Ag4ZnIn2 (C2/m)

The starting structure is a calculated one from the Alexandria database (agm005927637).

How was it computed?
The geometry is from r2SCAN (our DFT code, 500 eV cutoff) under symmetry constraints. Values from PBEsol (our DFT code), the machine-learned potential MACE-MPA-0 and BEEF-vdW (VASP) follow a separate relaxation.

Computing times, on virtual CPUs of a shared AMD EPYC server
Method | k-points | One run
r2SCAN (our DFT code) | 12×12×5 | 2.9 min on 1 CPU
r2SCAN (VASP) | 12×12×5 | not given
PBEsol (our DFT code) | 12×12×5 | 2.1 min on 1 CPU
BEEF-vdW (VASP) | 12×12×5 | not given
r2SCAN+D3(BJ)-ATM (our DFT code) | 12×12×5 | 1.7 min on 1 CPU
HSE06 (our DFT code) | 11×11×5 | 1.9 min on 12 CPUs
MACE-MPA-0 | n/a | under 1 s on 1 CPU
One run is the wall time to compute the 7-atom cell from scratch, at fixed geometry with those k-points, plus any analysis of its bands, orbitals and charges, which differs between methods.

BEEF-vdW is a GGA with nonlocal correlation for dispersion forces, fitted with surface chemistry in mind. The density of states is a broadened average over interpolated bands, and can be 20% or more from the value at the Fermi level itself.

What does the calculation predict?
Formation energy (eV/atom): r2SCAN gives 0.010, PBEsol gives −0.004, MACE-MPA-0 gives 0.006, BEEF-vdW gives 0.024
Volume per atom (Å³): r2SCAN gives 19.26, PBEsol gives 18.65, MACE-MPA-0 gives 20.09, BEEF-vdW gives 20.93
Bulk modulus (GPa): PBEsol gives 87, MACE-MPA-0 gives 59
Density of states at E_F (states/eV per atom): r2SCAN gives 0.29, PBEsol gives 0.29, BEEF-vdW gives 0.33
Shear modulus (GPa): PBEsol gives 28, MACE-MPA-0 gives 16
Debye temperature from elasticity (K): PBEsol gives 219, MACE-MPA-0 gives 170

It has no band gap in r2SCAN. It has none in HSE06 either.

What is known of its stability?
At 0 K, PBEsol finds no imaginary vibration at the zone centre, though MACE-MPA-0 finds a vibration that is very soft or unstable.

Where are the atoms?
The crystal is monoclinic (C2/m). Its primitive cell in extended XYZ format, in Å:
7
Lattice="6.0792 -1.5003 -0.0133 6.0792 1.5003 -0.0133 -0.5534 0 7.3921" pbc="T T T"
Zn 0 0 0
Ag 0.712 0 2.694
Ag 10.893 0 4.671
Ag 3.448 0 6.651
Ag 8.157 0 0.714
In 4.067 0 2.295
In 7.538 0 5.071